Relaxed structures: BaCaTe2

In BaCaTe2, every Ba atom was replaced by Mg or Cd. Each began in the structure of BaCaTe2, and the atoms and the lattice relaxed within its symmetry.

BaCaTe2 (P4/mmm), relaxed in PBEsol+D3(BJ) (GPAW):
{"group": "P4/mmm", "cell": {"a": 4.656, "c": 6.581}, "sites": [["Ba", "1a", 0, 0, 0], ["Ca", "1d", 0.5, 0.5, 0.5], ["Te", "1b", 0, 0, 0.5], ["Te", "1c", 0.5, 0.5, 0]]}

BaCaTe2 (P4/mmm), relaxed in vdW-DF3-opt1 (Quantum ESPRESSO):
{"group": "P4/mmm", "cell": {"a": 4.719, "c": 6.669}, "sites": [["Ba", "1a", 0, 0, 0], ["Ca", "1d", 0.5, 0.5, 0.5], ["Te", "1b", 0, 0, 0.5], ["Te", "1c", 0.5, 0.5, 0]]}

BaCaTe2 (P4/mmm), relaxed in r2SCAN+SOC (our DFT code):
{"group": "P4/mmm", "cell": {"a": 4.791, "c": 6.77}, "sites": [["Ba", "1a", 0, 0, 0], ["Ca", "1d", 0.5, 0.5, 0.5], ["Te", "1b", 0, 0, 0.5], ["Te", "1c", 0.5, 0.5, 0]]}

BaCaTe2 (P4/mmm), relaxed in HISS (our DFT code):
{"group": "P4/mmm", "cell": {"a": 4.784, "c": 6.76}, "sites": [["Ba", "1a", 0, 0, 0], ["Ca", "1d", 0.5, 0.5, 0.5], ["Te", "1b", 0, 0, 0.5], ["Te", "1c", 0.5, 0.5, 0]]}

MgCaTe2 (P4/mmm), relaxed in PBEsol+D3(BJ) (GPAW):
{"group": "P4/mmm", "cell": {"a": 4.261, "c": 6.039}, "sites": [["Ca", "1d", 0.5, 0.5, 0.5], ["Mg", "1a", 0, 0, 0], ["Te", "1b", 0, 0, 0.5], ["Te", "1c", 0.5, 0.5, 0]]}

MgCaTe2 (P4/mmm), relaxed in vdW-DF3-opt1 (Quantum ESPRESSO):
{"group": "P4/mmm", "cell": {"a": 4.325, "c": 6.131}, "sites": [["Ca", "1d", 0.5, 0.5, 0.5], ["Mg", "1a", 0, 0, 0], ["Te", "1b", 0, 0, 0.5], ["Te", "1c", 0.5, 0.5, 0]]}

MgCaTe2 (P4/mmm), relaxed in r2SCAN+SOC (our DFT code):
{"group": "P4/mmm", "cell": {"a": 4.375, "c": 6.198}, "sites": [["Ca", "1d", 0.5, 0.5, 0.5], ["Mg", "1a", 0, 0, 0], ["Te", "1b", 0, 0, 0.5], ["Te", "1c", 0.5, 0.5, 0]]}

MgCaTe2 (P4/mmm), relaxed in HSE06 (VASP):
{"group": "P4/mmm", "cell": {"a": 4.367, "c": 6.185}, "sites": [["Ca", "1d", 0.5, 0.5, 0.5], ["Mg", "1a", 0, 0, 0], ["Te", "1b", 0, 0, 0.5], ["Te", "1c", 0.5, 0.5, 0]]}

MgCaTe2 (P4/mmm), relaxed in HISS (our DFT code):
{"group": "P4/mmm", "cell": {"a": 4.37, "c": 6.187}, "sites": [["Ca", "1d", 0.5, 0.5, 0.5], ["Mg", "1a", 0, 0, 0], ["Te", "1b", 0, 0, 0.5], ["Te", "1c", 0.5, 0.5, 0]]}

MgCaTe2 (P4/mmm), relaxed in LDA (SIESTA):
{"group": "P4/mmm", "cell": {"a": 4.3, "c": 6.094}, "sites": [["Ca", "1d", 0.5, 0.5, 0.5], ["Mg", "1a", 0, 0, 0], ["Te", "1b", 0, 0, 0.5], ["Te", "1c", 0.5, 0.5, 0]]}

CdCaTe2 (P4/mmm), unstable to distortion according to a learned potential, relaxed in PBEsol (our DFT code):
{"group": "P4/mmm", "cell": {"a": 4.347, "c": 6.202}, "sites": [["Ca", "1d", 0.5, 0.5, 0.5], ["Cd", "1a", 0, 0, 0], ["Te", "1b", 0, 0, 0.5], ["Te", "1c", 0.5, 0.5, 0]]}

CdCaTe2 (P4/mmm), unstable to distortion according to a learned potential, relaxed in PBEsol+D3(BJ) (GPAW):
{"group": "P4/mmm", "cell": {"a": 4.279, "c": 6.1}, "sites": [["Ca", "1d", 0.5, 0.5, 0.5], ["Cd", "1a", 0, 0, 0], ["Te", "1b", 0, 0, 0.5], ["Te", "1c", 0.5, 0.5, 0]]}

CdCaTe2 (P4/mmm), unstable to distortion according to a learned potential, relaxed in vdW-DF3-opt1 (Quantum ESPRESSO):
{"group": "P4/mmm", "cell": {"a": 4.354, "c": 6.207}, "sites": [["Ca", "1d", 0.5, 0.5, 0.5], ["Cd", "1a", 0, 0, 0], ["Te", "1b", 0, 0, 0.5], ["Te", "1c", 0.5, 0.5, 0]]}

CdCaTe2 (P4/mmm), unstable to distortion according to a learned potential, relaxed in r2SCAN+SOC (our DFT code):
{"group": "P4/mmm", "cell": {"a": 4.411, "c": 6.279}, "sites": [["Ca", "1d", 0.5, 0.5, 0.5], ["Cd", "1a", 0, 0, 0], ["Te", "1b", 0, 0, 0.5], ["Te", "1c", 0.5, 0.5, 0]]}

CdCaTe2 (P4/mmm), unstable to distortion according to a learned potential, relaxed in HSE06 (VASP):
{"group": "P4/mmm", "cell": {"a": 4.413, "c": 6.263}, "sites": [["Ca", "1d", 0.5, 0.5, 0.5], ["Cd", "1a", 0, 0, 0], ["Te", "1b", 0, 0, 0.5], ["Te", "1c", 0.5, 0.5, 0]]}

CdCaTe2 (P4/mmm), unstable to distortion according to a learned potential, relaxed in HISS (our DFT code):
{"group": "P4/mmm", "cell": {"a": 4.404, "c": 6.251}, "sites": [["Ca", "1d", 0.5, 0.5, 0.5], ["Cd", "1a", 0, 0, 0], ["Te", "1b", 0, 0, 0.5], ["Te", "1c", 0.5, 0.5, 0]]}

CdCaTe2 (P4/mmm), unstable to distortion according to a learned potential, relaxed in LDA (SIESTA):
{"group": "P4/mmm", "cell": {"a": 4.313, "c": 6.146}, "sites": [["Ca", "1d", 0.5, 0.5, 0.5], ["Cd", "1a", 0, 0, 0], ["Te", "1b", 0, 0, 0.5], ["Te", "1c", 0.5, 0.5, 0]]}
